Relaxed structures: In3Ga3N4As2

One point defect at a time was put into In3Ga3N4As2: In-on-Ga antisite (next to 4 N); In vacancy (next to 1 N). The perfect cell has 36 atoms. Its lattice was held, and the atoms relaxed.

In3Ga3N4As2 (Cm), relaxed in r2SCAN:
{"group": "Cm", "cell": {"a": 13.483, "b": 3.561, "c": 8.746, "beta": 105.34}, "sites": [["As", "2a", 0.184, 0.5, 0.9866], ["As", "2a", 0.4991, 0.5, 0.6365], ["Ga", "2a", 0.2309, 0, 0.4286], ["Ga", "2a", 0.2961, 0, 0.0832], ["Ga", "2a", 0.4327, 0.5, 0.3617], ["In", "2a", 0.0459, 0.5, 0.1415], ["In", "2a", 0.1341, 0.5, 0.6785], ["In", "2a", 0.3762, 0.5, 0.8108], ["N", "2a", 0.0663, 0, 0.2902], ["N", "2a", 0.2484, 0.5, 0.5509], ["N", "2a", 0.3492, 0, 0.3115], ["N", "2a", 0.3971, 0, 0.9599]]}

A neutral In-on-Ga antisite (next to 4 N) in In3Ga3N4As2 (Cm), 36-atom cell, relaxed in r2SCAN:
36
Lattice="-6.7413 -5.341 0.0364 6.7413 -5.341 -0.0364 -2.2683 0 8.4464" pbc="T T T"
Ga 3.851 -7.121 0.643
Ga -2.943 -5.347 0.724
Ga 3.798 -3.555 0.688
In 0.277 -8.911 1.163
In 0.277 -5.332 1.163
In 0.29 -1.78 1.176
N 0.127 -7.121 2.376
N 0.268 -3.565 2.435
N -6.473 -5.337 2.471
N -2.742 -8.904 2.648
N -2.742 -5.338 2.648
N -2.583 -1.78 2.576
Ga -1.764 -7.121 3.049
Ga 5.072 -5.332 3.007
Ga -1.669 -3.569 3.043
In 2.127 -7.121 3.591
Ga 2.146 -3.531 3.625
Ga -4.595 -5.37 3.661
N -4.636 -7.121 4.674
N 2.08 -5.196 4.752
N -4.661 -3.706 4.788
As -1.436 -7.121 5.364
As -1.478 -3.52 5.365
As -1.478 -0.041 5.365
In 0.284 -1.78 5.731
In 0.22 -8.949 5.776
In 0.22 -5.293 5.776
In -3.493 -7.121 6.845
In 3.216 -5.317 6.8
In -3.525 -3.584 6.836
N -3.58 -8.899 8.104
N -3.58 -5.343 8.104
N -3.546 -1.78 8.063
As -6.502 -7.121 8.357
As 0.243 -5.348 8.355
As -6.498 -3.554 8.392

A neutral In-on-Ga antisite (next to 4 N) in In3Ga3N4As2 (Cm), 36-atom cell, relaxed in PBEsol:
36
Lattice="-6.723 -5.3037 0.0536 6.723 -5.3037 -0.0536 -2.2837 0 8.4576" pbc="T T T"
Ga 3.829 -7.072 0.634
Ga -2.944 -5.308 0.732
Ga 3.779 -3.531 0.679
In 0.279 -8.848 1.168
In 0.279 -5.296 1.168
In 0.288 -1.768 1.182
N 0.127 -7.072 2.392
N -6.45 -5.299 2.505
N 0.273 -3.541 2.451
N -2.588 -1.768 2.583
N -2.746 -8.845 2.655
N -2.746 -5.298 2.655
Ga 5.049 -5.293 2.994
Ga -1.674 -3.547 3.047
Ga -1.771 -7.072 3.052
In 2.121 -7.072 3.594
Ga 2.133 -3.509 3.617
Ga -4.59 -5.331 3.671
N -4.611 -7.072 4.69
N 2.082 -5.162 4.754
N -4.641 -3.678 4.808
As -1.458 -7.072 5.373
As -1.501 -3.482 5.375
As -1.501 -0.053 5.375
In 0.294 -1.768 5.723
In 0.216 -8.892 5.756
In 0.215 -5.252 5.756
In 3.185 -5.28 6.808
In -3.5 -7.072 6.87
In -3.538 -3.559 6.861
N -3.594 -8.838 8.128
N -3.594 -5.306 8.128
N -3.561 -1.768 8.088
As 0.2 -5.31 8.332
As -6.526 -7.072 8.359
As -6.523 -3.53 8.386

A neutral In vacancy (next to 1 N) in In3Ga3N4As2 (Cm), 36-atom cell, relaxed in r2SCAN:
35
Lattice="-6.7413 -5.341 0.0364 6.7413 -5.341 -0.0364 -2.2683 0 8.4464" pbc="T T T"
Ga 3.858 -7.09 0.744
Ga -2.904 -5.341 0.705
Ga 3.858 -3.592 0.744
In 0.251 -8.909 1.164
In 0.352 -5.341 1.166
In 0.251 -1.773 1.164
N 0.226 -7.127 2.423
N 0.226 -3.555 2.423
N -6.491 -5.341 2.491
N -2.786 -5.341 2.627
N -2.666 -8.866 2.702
N -2.666 -1.816 2.702
Ga -1.712 -7.071 3.123
Ga 5.042 -5.341 3.135
Ga -1.712 -3.611 3.123
Ga 2.087 -7.052 3.641
Ga -4.664 -5.341 3.637
Ga 2.087 -3.63 3.641
N 2.086 -5.341 4.565
N -4.67 -7.153 4.7
N -4.67 -3.529 4.7
As -1.255 -6.574 5.445
As -1.255 -4.108 5.445
As -8.212 -5.341 5.546
In 0.212 -8.737 5.712
In 0.212 -1.944 5.712
In 2.848 -5.341 6.643
In -3.436 -7.114 6.775
In -3.436 -3.568 6.775
N -3.591 -8.902 8.047
N -3.591 -1.779 8.047
N -3.566 -5.341 8.1
As 0.26 -5.341 8.171
As -6.519 -7.167 8.365
As -6.519 -3.515 8.365

A neutral In vacancy (next to 1 N) in In3Ga3N4As2 (Cm), 36-atom cell, relaxed in PBEsol:
35
Lattice="-6.723 -5.3037 0.0536 6.723 -5.3037 -0.0536 -2.2837 0 8.4576" pbc="T T T"
Ga 3.83 -7.033 0.732
Ga -2.892 -5.304 0.718
Ga 3.83 -3.575 0.732
In 0.247 -8.851 1.162
In 0.353 -5.304 1.166
In 0.247 -1.756 1.162
N 0.231 -7.08 2.433
N 0.231 -3.528 2.433
N -6.479 -5.304 2.519
N -2.78 -5.304 2.644
N -2.68 -8.809 2.71
N -2.68 -1.798 2.71
Ga -1.713 -7.026 3.14
Ga 5.014 -5.304 3.119
Ga -1.713 -3.581 3.14
Ga 2.068 -7.008 3.635
Ga 2.068 -3.599 3.635
Ga -4.648 -5.304 3.653
N 2.055 -5.304 4.578
N -4.647 -7.096 4.717
N -4.647 -3.512 4.717
As -1.238 -6.539 5.47
As 5.213 -5.304 5.465
As -1.238 -4.069 5.47
In 0.217 -8.705 5.703
In 0.217 -1.902 5.703
In 2.803 -5.304 6.65
In -3.43 -7.067 6.789
In -3.43 -3.54 6.789
N -3.613 -8.844 8.064
N -3.574 -5.304 8.116
As 0.202 -5.304 8.111
N -3.613 -1.763 8.064
As -6.539 -7.113 8.37
As -6.539 -3.495 8.37
